Relaxed structures: Ti5WRu4

Hydrostatic pressure was applied to Ti5WRu4. The atoms and the lattice relaxed at each pressure.

Ti5WRu4 (P4/mmm), at 2 GPa, relaxed in r2SCAN (VASP):
{"group": "P4/mmm", "cell": {"a": 3.069, "c": 15.542}, "sites": [["Ru", "2h", 0.5, 0.5, 0.0982], ["Ru", "2h", 0.5, 0.5, 0.2944], ["Ti", "1a", 0, 0, 0], ["Ti", "2g", 0, 0, 0.1978], ["Ti", "2g", 0, 0, 0.3947], ["W", "1d", 0.5, 0.5, 0.5]]}

Ti5WRu4 (P4/mmm), at 2 GPa, relaxed in PBEsol (VASP):
{"group": "P4/mmm", "cell": {"a": 3.043, "c": 15.414}, "sites": [["Ru", "2h", 0.5, 0.5, 0.0984], ["Ru", "2h", 0.5, 0.5, 0.2949], ["Ti", "1a", 0, 0, 0], ["Ti", "2g", 0, 0, 0.1977], ["Ti", "2g", 0, 0, 0.3948], ["W", "1d", 0.5, 0.5, 0.5]]}

Ti5WRu4 (P4/mmm), at 4 GPa, relaxed in r2SCAN (VASP):
{"group": "P4/mmm", "cell": {"a": 3.06, "c": 15.498}, "sites": [["Ru", "2h", 0.5, 0.5, 0.0982], ["Ru", "2h", 0.5, 0.5, 0.2945], ["Ti", "1a", 0, 0, 0], ["Ti", "2g", 0, 0, 0.1978], ["Ti", "2g", 0, 0, 0.3947], ["W", "1d", 0.5, 0.5, 0.5]]}

Ti5WRu4 (P4/mmm), at 4 GPa, relaxed in PBEsol (VASP):
{"group": "P4/mmm", "cell": {"a": 3.034, "c": 15.371}, "sites": [["Ru", "2h", 0.5, 0.5, 0.0984], ["Ru", "2h", 0.5, 0.5, 0.295], ["Ti", "1a", 0, 0, 0], ["Ti", "2g", 0, 0, 0.1977], ["Ti", "2g", 0, 0, 0.3948], ["W", "1d", 0.5, 0.5, 0.5]]}

Ti5WRu4 (P4/mmm), at 8 GPa, relaxed in r2SCAN (VASP):
{"group": "P4/mmm", "cell": {"a": 3.044, "c": 15.415}, "sites": [["Ru", "2h", 0.5, 0.5, 0.0983], ["Ru", "2h", 0.5, 0.5, 0.2947], ["Ti", "1a", 0, 0, 0], ["Ti", "2g", 0, 0, 0.1978], ["Ti", "2g", 0, 0, 0.3948], ["W", "1d", 0.5, 0.5, 0.5]]}

Ti5WRu4 (P4/mmm), at 8 GPa, relaxed in PBEsol (VASP):
{"group": "P4/mmm", "cell": {"a": 3.019, "c": 15.29}, "sites": [["Ru", "2h", 0.5, 0.5, 0.0984], ["Ru", "2h", 0.5, 0.5, 0.2951], ["Ti", "1a", 0, 0, 0], ["Ti", "2g", 0, 0, 0.1977], ["Ti", "2g", 0, 0, 0.3948], ["W", "1d", 0.5, 0.5, 0.5]]}
